Relaxed structures: Hf2S

One point defect at a time was put into Hf2S: S vacancy; O interstitial; N interstitial. The perfect cell has 24 atoms. Its lattice was held, and the atoms relaxed.

A neutral O interstitial in Hf2S (P63/mmc), 24-atom cell, relaxed in PBE (VASP):
{"group": "P3m1", "cell": {"a": 6.765, "c": 11.789}, "sites": [["Hf", "1b", "1/3", "2/3", 0.6014], ["Hf", "1b", "1/3", "2/3", 0.8942], ["Hf", "1c", "2/3", "1/3", 0.1015], ["Hf", "1c", "2/3", "1/3", 0.4021], ["Hf", "3d", 0.16, 0.32, 0.1028], ["Hf", "3d", 0.1675, 0.335, 0.4014], ["Hf", "3d", 0.3324, 0.1662, 0.6014], ["Hf", "3d", 0.336, 0.168, 0.8985], ["O", "1b", "1/3", "2/3", 0.0709], ["S", "1a", 0, 0, 0.2557], ["S", "1a", 0, 0, 0.7508], ["S", "3d", 0.5009, 0.0017, 0.7494], ["S", "3d", 0.503, 0.0059, 0.2545]]}

A neutral N interstitial in Hf2S (P63/mmc), 24-atom cell, relaxed in PBE (VASP):
{"group": "P-3m1", "cell": {"a": 6.765, "c": 11.789}, "sites": [["Hf", "2d", "1/3", "2/3", 0.6028], ["Hf", "2d", "1/3", "2/3", 0.9031], ["Hf", "6i", 0.1609, 0.3219, 0.1026], ["Hf", "6i", 0.1687, 0.3373, 0.4013], ["N", "1a", 0, 0, 0], ["S", "2c", 0, 0, 0.2585], ["S", "6i", 0.0008, 0.5004, 0.2492]]}
